Computed properties of SrLaIn6 (P-6m2)

This crystal was derived from SrCaIn6 (P-6m2; itself made from Ba3Sr by substitution) by replacing Ca by La.

We optimised the atoms and lattice with plane-wave PBE in VASP, keeping the symmetry. For comparison we relaxed it with the machine-learned potential MACE-MPA-0, r2SCAN (GPAW) and PBE+D3(BJ) (Quantum ESPRESSO).

Computing times, on virtual CPUs of a shared server
Method | k-points | One run
PBE (VASP) | 6×6×7 | not given
PBE+D3(BJ) (Quantum ESPRESSO) | 6×6×7 | 1.8 min on 4 CPUs
r2SCAN (GPAW) | 6×6×7 | not given
MACE-MPA-0 | n/a | under 1 s on 1 CPU
One run is the wall time to compute the 8-atom cell from scratch, at fixed geometry with those k-points, plus any analysis of its bands, orbitals and charges, which differs between methods.

The density of states is a broadened average over interpolated bands, and can be 20% or more from the value at the Fermi level itself. In a related crystal, the density of states at E_F still moved on a denser k-mesh.

The crystal is hexagonal (P-6m2). Its primitive cell in extended XYZ format, in Å:
8
Lattice="7.0333 0 0 -3.5167 6.091 0 0 0 5.2586" pbc="T T T"
La 0 4.061 2.629
Sr 3.517 2.03 0
In 1.633 0.943 2.629
In 5.4 0.943 2.629
In 3.517 4.205 2.629
In 1.891 5.152 0
In -1.891 5.152 0
In 0 1.877 0

Property | PBE | MACE-MPA-0 | r2SCAN | PBE+D3(BJ)
Formation energy (eV/atom) | −0.406 | −0.407 | −0.516 | −0.434
Volume per atom (Å³) | 28.16 | 28.17 | 27.73 | 26.84
Bulk modulus (GPa) | n/a | 40 | n/a | n/a
Density of states at E_F (states/eV per atom) | 0.52 | n/a | 0.47 | 0.49
Shear modulus (GPa) | n/a | 14 | n/a | n/a
Highest phonon at Γ (cm⁻¹) | n/a | 130 | n/a | n/a

It has no band gap in PBE.

At 0 K, local-orbital PBEsol in the program SIESTA finds no imaginary vibration at the zone centre.